Relaxed structures: GaAlSeS

One point defect at a time was put into GaAlSeS: Ga-on-Al antisite; S vacancy; Ga vacancy. The perfect cell has 32 atoms. Its lattice was held, and the atoms relaxed.

GaAlSeS (P-3m1), relaxed in r2SCAN+D3(BJ) (our DFT code):
{"group": "P-3m1", "cell": {"a": 3.659, "c": 15.982}, "sites": [["Al", "2d", "1/3", "2/3", 0.3205], ["Ga", "2d", "1/3", "2/3", 0.1648], ["S", "2d", "1/3", "2/3", 0.9002], ["Se", "2d", "1/3", "2/3", 0.606]]}

GaAlSeS (P-3m1), relaxed in rVV10 (our DFT code):
{"group": "P-3m1", "cell": {"a": 3.729, "c": 15.957}, "sites": [["Al", "2d", "1/3", "2/3", 0.3214], ["Ga", "2d", "1/3", "2/3", 0.1636], ["S", "2d", "1/3", "2/3", 0.9027], ["Se", "2d", "1/3", "2/3", 0.6041]]}

GaAlSeS (P-3m1), relaxed in LDA (CP2K):
{"group": "P-3m1", "cell": {"a": 3.619, "c": 15.714}, "sites": [["Al", "2d", "1/3", "2/3", 0.3195], ["Ga", "2d", "1/3", "2/3", 0.1626], ["S", "2d", "1/3", "2/3", 0.9045], ["Se", "2d", "1/3", "2/3", 0.6045]]}

A neutral Ga-on-Al antisite in GaAlSeS (P-3m1), 32-atom cell, relaxed in r2SCAN+D3(BJ) (our DFT code):
{"group": "P3m1", "cell": {"a": 7.318, "c": 15.982}, "sites": [["Al", "1c", "2/3", "1/3", 0.6794], ["Al", "3d", 0.0012, 0.5006, 0.3223], ["Al", "3d", 0.1666, 0.3331, 0.6794], ["Ga", "1a", 0, 0, 0.1602], ["Ga", "1a", 0, 0, 0.3131], ["Ga", "1c", "2/3", "1/3", 0.8352], ["Ga", "3d", 0.1666, 0.3333, 0.8352], ["Ga", "3d", 0.501, 0.0019, 0.1666], ["S", "1a", 0, 0, 0.9003], ["S", "1c", "2/3", "1/3", 0.1001], ["S", "3d", 0, 0.5, 0.9002], ["S", "3d", 0.1676, 0.3352, 0.1004], ["Se", "1a", 0, 0, 0.6059], ["Se", "1c", "2/3", "1/3", 0.3946], ["Se", "3d", 0.0001, 0.5, 0.6061], ["Se", "3d", 0.1652, 0.3304, 0.3936]]}

A neutral Ga-on-Al antisite in GaAlSeS (P-3m1), 32-atom cell, relaxed in rVV10 (our DFT code):
{"group": "P3m1", "cell": {"a": 7.459, "c": 15.957}, "sites": [["Al", "1c", "2/3", "1/3", 0.6786], ["Al", "3d", 0.0019, 0.5009, 0.3236], ["Al", "3d", 0.1665, 0.333, 0.6786], ["Ga", "1a", 0, 0, 0.1569], ["Ga", "1a", 0, 0, 0.3129], ["Ga", "1c", "2/3", "1/3", 0.8363], ["Ga", "3d", 0.1666, 0.3333, 0.8363], ["Ga", "3d", 0.501, 0.002, 0.1658], ["S", "1a", 0, 0, 0.9029], ["S", "1c", "2/3", "1/3", 0.0978], ["S", "3d", 0, 0.5, 0.9028], ["S", "3d", 0.168, 0.336, 0.0975], ["Se", "1a", 0, 0, 0.6039], ["Se", "1c", "2/3", "1/3", 0.3963], ["Se", "3d", 0.0001, 0.5, 0.6043], ["Se", "3d", 0.1656, 0.3312, 0.396]]}

A neutral Ga-on-Al antisite in GaAlSeS (P-3m1), 32-atom cell, relaxed in LDA (CP2K):
{"group": "P3m1", "cell": {"a": 7.238, "c": 15.714}, "sites": [["Al", "1c", "2/3", "1/3", 0.6805], ["Al", "3d", 0.0011, 0.5005, 0.3211], ["Al", "3d", 0.1665, 0.3331, 0.6804], ["Ga", "1a", 0, 0, 0.1586], ["Ga", "1a", 0, 0, 0.3126], ["Ga", "1c", "2/3", "1/3", 0.8374], ["Ga", "3d", 0.1667, 0.3333, 0.8374], ["Ga", "3d", 0.5009, 0.0019, 0.1643], ["S", "1a", 0, 0, 0.9046], ["S", "1c", "2/3", "1/3", 0.0958], ["S", "3d", 0, 0.5, 0.9045], ["S", "3d", 0.1677, 0.3353, 0.0961], ["Se", "1a", 0, 0, 0.6044], ["Se", "1c", "2/3", "1/3", 0.396], ["Se", "3d", 0.0001, 0.5, 0.6046], ["Se", "3d", 0.1653, 0.3307, 0.395]]}

A neutral S vacancy in GaAlSeS (P-3m1), 32-atom cell, relaxed in r2SCAN+D3(BJ) (our DFT code) (doubtful: the cell, or its vacuum, may be too small for this result):
{"group": "P3m1", "cell": {"a": 7.318, "c": 15.982}, "sites": [["Al", "1a", 0, 0, 0.3221], ["Al", "1c", "2/3", "1/3", 0.68], ["Al", "3d", 0.0005, 0.5002, 0.3212], ["Al", "3d", 0.1675, 0.335, 0.6779], ["Ga", "1a", 0, 0, 0.1665], ["Ga", "1c", "2/3", "1/3", 0.8362], ["Ga", "3d", 0.0006, 0.5003, 0.1655], ["Ga", "3d", 0.2079, 0.4157, 0.8257], ["S", "1c", "2/3", "1/3", 0.1009], ["S", "3d", 0.1661, 0.3321, 0.1005], ["S", "3d", 0.5028, 0.0056, 0.9062], ["Se", "1a", 0, 0, 0.6061], ["Se", "1c", "2/3", "1/3", 0.3942], ["Se", "3d", 0.1668, 0.3337, 0.395], ["Se", "3d", 0.5014, 0.0028, 0.6051]]}

A neutral S vacancy in GaAlSeS (P-3m1), 32-atom cell, relaxed in rVV10 (our DFT code) (doubtful: the cell, or its vacuum, may be too small for this result):
{"group": "P3m1", "cell": {"a": 7.459, "c": 15.957}, "sites": [["Al", "1a", 0, 0, 0.3227], ["Al", "1c", "2/3", "1/3", 0.6796], ["Al", "3d", 0.0006, 0.5003, 0.3217], ["Al", "3d", 0.1682, 0.3365, 0.6775], ["Ga", "1a", 0, 0, 0.1651], ["Ga", "1c", "2/3", "1/3", 0.8378], ["Ga", "3d", 0.0008, 0.5004, 0.164], ["Ga", "3d", 0.2053, 0.4106, 0.8278], ["S", "1c", "2/3", "1/3", 0.0982], ["S", "3d", 0.1659, 0.3318, 0.0975], ["S", "3d", 0.5025, 0.005, 0.9092], ["Se", "1a", 0, 0, 0.6053], ["Se", "1c", "2/3", "1/3", 0.3957], ["Se", "3d", 0.1668, 0.3337, 0.3966], ["Se", "3d", 0.5016, 0.0033, 0.6034]]}

A neutral S vacancy in GaAlSeS (P-3m1), 32-atom cell, relaxed in LDA (CP2K) (doubtful: the cell, or its vacuum, may be too small for this result):
{"group": "P3m1", "cell": {"a": 7.238, "c": 15.714}, "sites": [["Al", "1a", 0, 0, 0.3212], ["Al", "1c", "2/3", "1/3", 0.6812], ["Al", "3d", 0.0003, 0.5002, 0.3203], ["Al", "3d", 0.1678, 0.3357, 0.6789], ["Ga", "1a", 0, 0, 0.1646], ["Ga", "1c", "2/3", "1/3", 0.8384], ["Ga", "3d", 0.0005, 0.5002, 0.1634], ["Ga", "3d", 0.2055, 0.4111, 0.8286], ["S", "1c", "2/3", "1/3", 0.0965], ["S", "3d", 0.166, 0.3321, 0.0965], ["S", "3d", 0.5025, 0.005, 0.9104], ["Se", "1a", 0, 0, 0.6048], ["Se", "1c", "2/3", "1/3", 0.396], ["Se", "3d", 0.1669, 0.3338, 0.3966], ["Se", "3d", 0.5016, 0.0031, 0.6036]]}

A neutral Ga vacancy in GaAlSeS (P-3m1), 32-atom cell, spin-polarized, relaxed in r2SCAN+D3(BJ) (our DFT code):
31
Lattice="7.318 0 0 -3.659 6.3376 0 0 0 15.9816" pbc="T T T"
S 1.829 1.054 1.493
S 5.482 1.051 1.504
S -0.001 4.229 1.504
S 3.664 4.22 1.489
Ga 0 2.11 2.533
Ga 3.655 2.112 2.545
Ga -1.833 5.282 2.545
Ga 1.837 5.275 2.539
Al 0.016 2.101 5.027
Al 3.665 2.104 5.045
Al -1.821 5.277 5.045
Al 1.85 5.267 5.032
Se 5.505 1.045 6.194
Se 1.836 1.05 6.218
Se 0.015 4.213 6.195
Se 3.673 4.215 6.212
Se 3.966 1.984 9.531
Se -1.571 5.076 9.538
Se 1.978 5.189 9.577
Al 3.864 4.099 10.581
Al 5.649 0.958 10.793
Se 0.715 1.693 10.817
Al 0.16 4.125 10.793
Ga 3.449 4.339 13.052
Ga 5.217 1.093 13.231
Al 1.351 1.326 13.25
Ga -0.173 4.431 13.231
S 3.3 2.2 14.074
S -2.091 5.538 14.074
S -0.375 2.322 14.349
S 1.693 5.354 14.318

A neutral Ga vacancy in GaAlSeS (P-3m1), 32-atom cell, spin-polarized, relaxed in rVV10 (our DFT code):
31
Lattice="7.4586 0 0 -3.7293 6.4594 0 0 0 15.9571" pbc="T T T"
S 3.738 4.299 1.45
S 1.868 1.073 1.457
S 5.591 1.069 1.468
S 0.004 4.309 1.467
Ga 0.003 2.15 2.517
Ga 3.73 2.151 2.529
Ga -1.864 5.381 2.528
Ga 1.876 5.374 2.524
Al 0.018 2.142 5.043
Al 1.888 5.367 5.048
Al 3.739 2.143 5.061
Al -1.852 5.376 5.06
Se 1.874 1.069 6.247
Se 5.613 1.064 6.226
Se 0.018 4.293 6.229
Se 3.748 4.294 6.241
Se 3.997 2 9.507
Se -1.606 5.225 9.516
Se 2.009 5.292 9.534
Al 3.948 4.171 10.506
Al 5.753 0.994 10.742
Al 0.145 4.199 10.742
Se 0.723 1.729 10.76
Ga 3.518 4.419 13.019
Ga 5.316 1.112 13.214
Ga -0.176 4.516 13.214
Al 1.386 1.344 13.263
S 3.357 2.24 14.083
S -2.133 5.649 14.082
S 1.727 5.455 14.321
S -0.368 2.357 14.357
